ZrPd4Cu (F-43m)

This crystal was built from ZrNi4Cu (F-43m) by replacing Ni by Pd.

Method
Our DFT code relaxed the cell in r2SCAN, with our DFT code's soft PAW datasets, plane waves to 500 eV, Gaussian smearing of 0.1 eV. A copy was also relaxed with the hybrid HSE06 (our DFT code), PBEsol (our DFT code) and the machine-learned potential PET-OMat-S.

Computing times, on virtual CPUs of a shared AMD EPYC server
Method | k-points | One run
r2SCAN (our DFT code) | 10×10×10 | 47 s on 1 CPU
r2SCAN (VASP) | 10×10×10 | not given
PBEsol (our DFT code) | 10×10×10 | 33 s on 1 CPU
v2-sregTM (VASP) | 10×10×10 | not given
LAK (VASP) | 10×10×10 | not given
MN12-SX (VASP) | 8×8×8 | not given
HSE06 (our DFT code) | 8×8×8 | 74 s on 8 CPUs
PET-OMat-S | n/a | under 1 s on 1 CPU
One run is the wall time to compute the 6-atom cell from scratch, at fixed geometry with those k-points, plus any analysis of its bands, orbitals and charges, which differs between methods. MN12-SX (VASP) takes its exact exchange from every second k-point along each axis.

A machine-learned potential finds that this structure, once disturbed, distorts and gains at least 152 meV per atom. HSE06 tends to make a metal's bands too wide and its moments too large, so a GGA is often nearer to measurement. The density of states is a broadened average over interpolated bands, and can be 20% or more from the value at the Fermi level itself.

Structure
The crystal is cubic (F-43m). Its primitive cell in extended XYZ format, in Å:
6
Lattice="0 3.6448 3.6448 3.6448 0 3.6448 3.6448 3.6448 0" pbc="T T T"
Pd 4.553 2.737 4.553
Pd 4.553 4.553 2.737
Pd 2.737 2.737 2.737
Pd 2.737 4.553 4.553
Cu 5.467 5.467 5.467
Zr 0 0 0

Stability
At 0 K, r2SCAN finds it unstable, with imaginary vibration at the zone centre (down to 63i cm⁻¹).

Properties
Formation energy (eV/atom): r2SCAN gives −0.341, HSE06 gives −0.446, PBEsol gives −0.333, PET-OMat-S gives −0.337
Volume per atom (Å³): r2SCAN gives 16.14, HSE06 gives 16.18, PBEsol gives 15.81, PET-OMat-S gives 16.49
Bulk modulus (GPa): HSE06 gives 163, PBEsol gives 181, PET-OMat-S gives 154
Density of states at E_F (states/eV per atom): r2SCAN gives 0.38, HSE06 gives 0.30, PBEsol gives 0.40
Shear modulus (GPa): HSE06 gives 62, PBEsol gives 71, PET-OMat-S gives 60
Debye temperature from elasticity (K): HSE06 gives 330, PBEsol gives 352, PET-OMat-S gives 324

It has no band gap in r2SCAN, and the states at the Fermi level are mainly Pd d. It has none in MN12-SX or HSE06 either. The force field EAM disagrees on the shear modulus, giving 41 GPa.